Relaxed structures: K2S

In K2S, a fraction x of the S atoms was replaced by Se. Every composition used one cell of 12 atoms with 4 of these sites, and the atoms and the lattice relaxed.

K8SeS3 (Pm-3m), relaxed in PBEsol (Quantum ESPRESSO):
{"group": "Pm-3m", "cell": {"a": 7.379}, "sites": [["K", "8g", 0.2534, 0.2534, 0.2534], ["S", "3c", 0, 0.5, 0.5], ["Se", "1a", 0, 0, 0]]}

K4SeS (P4/mmm), relaxed in PBEsol (Quantum ESPRESSO):
{"group": "P4/mmm", "cell": {"a": 5.262, "c": 7.457}, "sites": [["K", "4i", 0, 0.5, 0.257], ["S", "1d", 0.5, 0.5, 0.5], ["Se", "1a", 0, 0, 0]]}

K4SeS (P4/mmm), relaxed in LDA (VASP):
{"group": "P4/mmm", "cell": {"a": 5.182, "c": 7.343}, "sites": [["K", "4i", 0, 0.5, 0.2572], ["S", "1d", 0.5, 0.5, 0.5], ["Se", "1a", 0, 0, 0]]}

K8Se3S (Pm-3m), relaxed in PBEsol (Quantum ESPRESSO):
{"group": "Pm-3m", "cell": {"a": 7.516}, "sites": [["K", "8g", 0.2535, 0.2535, 0.2535], ["S", "1b", 0.5, 0.5, 0.5], ["Se", "3d", 0, 0, 0.5]]}
